MgTaInC (P-6m2)

This crystal was modelled from MgZrInC (P-6m2; itself made from Sc2InC by substitution) by replacing Zr by Ta.

The geometry is from r2SCAN (VASP, 520 eV cutoff) under symmetry constraints. Values from PBEsol (VASP) and the machine-learned potential SevenNet-l3i5 follow a separate relaxation.

Computing times, on virtual CPUs of a shared Intel Xeon server
Method | k-points | One run
r2SCAN (VASP) | 13×13×3 | not given
r2SCAN (GPAW) | 13×13×3 | 2.1 min on 8 CPUs
PBEsol (VASP) | 13×13×3 | not given
LAK (VASP) | 13×13×3 | not given
SevenNet-l3i5 | n/a | under 1 s on 1 CPU
One run is the wall time to compute the 8-atom cell from scratch, at fixed geometry with those k-points, plus any analysis of its bands, orbitals and charges, which differs between methods.

The formation energy's elemental references include diamond-cubic C. The density of states is a broadened average over interpolated bands, and can be 20% or more from the value at the Fermi level itself.

data_MgTaInC
_symmetry_space_group_name_H-M 'P-6m2'
_symmetry_Int_Tables_number 187
_cell_length_a 3.225
_cell_length_b 3.225
_cell_length_c 14.579
_cell_angle_alpha 90
_cell_angle_beta 90
_cell_angle_gamma 120
loop_
_atom_site_label
_atom_site_fract_x
_atom_site_fract_y
_atom_site_fract_z
C1 0 0 0.2624
Mg1 0.3333 0.6667 0.1708
Ta1 0.6667 0.3333 0.3336
In1 0.6667 0.3333 0
In2 0.3333 0.6667 0.5

Property | Method and value
Formation energy (eV/atom) | r2SCAN gives −0.193, PBEsol gives −0.119, SevenNet-l3i5 gives −0.184
Volume per atom (Å³) | r2SCAN gives 16.42, PBEsol gives 16.16, SevenNet-l3i5 gives 16.75
Bulk modulus (GPa) | SevenNet-l3i5 gives 97
Density of states at E_F (states/eV per atom) | r2SCAN gives 0.48, PBEsol gives 0.50

It has no band gap in r2SCAN, and the states at the Fermi level are mainly Ta d.

At 0 K, SevenNet-l3i5 finds no imaginary vibration in a supercell of 32 atoms.